Crystal record: Ti4CuAl3 (P3m1)

The starting structure is that of Ti (P6_3/mmc), with 3/8 of the Ti replaced by Al and 1/8 of the Ti replaced by Cu in one ordered arrangement.

Our DFT code relaxed the cell in r2SCAN, with our DFT code's soft PAW datasets, plane waves to 500 eV, Gaussian smearing of 0.1 eV. That geometry also served for the hybrid HISS+SOC (our DFT code). A copy was also relaxed with the hybrid HSE06 (our DFT code) and the machine-learned potential SevenNet-l3i5.

Computing times, on virtual CPUs of a shared AMD EPYC server
Method | k-points | One run
r2SCAN (our DFT code) | 16×16×2 | 61 s on 1 CPU
r2SCAN (VASP) | 16×16×2 | not given
MN12-L (VASP) | 16×16×2 | not given
r2SCAN+SOC (our DFT code) | 16×16×2 | 2.3 min on 1 CPU
HISS+SOC (our DFT code) | 13×13×2 | 2.2 min on 16 CPUs
HSE06 (our DFT code) | 13×13×2 | 53 s on 6 CPUs
SevenNet-l3i5 | n/a | under 1 s on 1 CPU
One run is the wall time to compute the 8-atom cell from scratch, at fixed geometry with those k-points, plus any analysis of its bands, orbitals and charges, which differs between methods.

HSE06 tends to make a metal's bands too wide and its moments too large, so a GGA is often nearer to measurement. HISS+SOC tends to make a metal's bands too wide and its moments too large, so a GGA is often nearer to measurement. HISS is a doubly range-separated hybrid on PBE, with exact exchange only at middle range. The density of states is a broadened average over interpolated bands, and can be 20% or more from the value at the Fermi level itself.

The crystal is trigonal (P3m1). Its primitive cell in extended XYZ format, in Å:
8
Lattice="2.8758 0 0 -1.4379 2.4905 0 0 0 17.93" pbc="T T T"
Al 0 1.66 0.989
Al 0 1.66 5.549
Al 1.438 0.83 16.636
Ti 1.438 0.83 3.256
Ti 1.438 0.83 7.877
Ti 0 1.66 10.219
Ti 1.438 0.83 12.511
Cu 0 1.66 14.682

Property | r2SCAN | HSE06 | HISS+SOC | SevenNet-l3i5
Formation energy (eV/atom) | −0.099 | −0.095 | n/a | −0.141
Volume per atom (Å³) | 16.05 | 16.16 | n/a | 16.33
Bulk modulus (GPa) | n/a | n/a | n/a | 101
Density of states at E_F (states/eV per atom) | 0.81 | 0.56 | 0.51 | n/a

It has no band gap in r2SCAN, and the states at the Fermi level are mainly Ti d. It has none in HISS+SOC or HSE06 either.

At 0 K, SevenNet-l3i5 finds no imaginary vibration in a supercell of 32 atoms.